Relaxed structures: ScVTe10

Sheets with different numbers of (001) layers were taken from layered ScVTe10, stacked as in the bulk. Indices refer to the conventional cell of the ordered crystal (Amm2). Each sheet stands free in vacuum, and its atoms and in-plane lattice relaxed.

ScVTe10 (Amm2), spin-polarized, relaxed in PBE+D3(BJ) (GPAW):
{"group": "Amm2", "cell": {"a": 13.301, "b": 3.863, "c": 14.351}, "sites": [["Sc", "2b", 0.5, 0, 0.6834], ["Te", "2a", 0, 0, 0.6698], ["Te", "2b", 0.5, 0, 0.342], ["Te", "4c", 0.1016, 0, 0.9235], ["Te", "4c", 0.1784, 0, 0.2116], ["Te", "4c", 0.3178, 0, 0.7978], ["Te", "4c", 0.3968, 0, 0.0621], ["V", "2a", 0, 0, 0.3149]]}

A sheet of ScVTe10 (Amm2), 1 layer, spin-polarized, relaxed in PBE+D3(BJ) (GPAW):
12
Lattice="3.8483 0 0 0 13.4618 0 0 0 18.1898" pbc="T T F"
Te 0 1.346 6.527
Te 0 12.116 6.527
Te 1.924 6.731 7.598
V 1.924 0 8.088
Te 0 4.279 8.3
Te 0 9.183 8.3
Te 1.924 2.41 9.52
Te 1.924 11.051 9.52
Sc 0 6.731 9.91
Te 0 0 10.155
Te 1.924 5.364 11.714
Te 1.924 8.097 11.714

A sheet of ScVTe10 (Amm2), 2 layers, spin-polarized, relaxed in PBE+D3(BJ) (GPAW):
24
Lattice="3.8506 0 0 0 13.4077 0 0 0 25.3844" pbc="T T F"
Te 0 1.345 6.583
Te 0 12.062 6.583
Te 1.925 6.704 7.576
V 1.925 0 8.148
Te 0 4.258 8.31
Te 0 9.149 8.31
Te 1.925 2.411 9.57
Te 1.925 10.997 9.57
Sc 0 6.704 9.889
Te 0 0 10.221
Te 1.925 5.333 11.661
Te 1.925 8.074 11.661
Te 1.925 1.351 13.659
Te 1.925 12.057 13.659
Te 0 6.704 14.855
V 0 0 15.215
Te 1.925 4.258 15.483
Te 1.925 9.15 15.483
Te 0 2.39 16.684
Te 0 11.018 16.684
Sc 1.925 6.704 17.129
Te 1.925 0 17.282
Te 0 5.338 18.935
Te 0 8.069 18.935
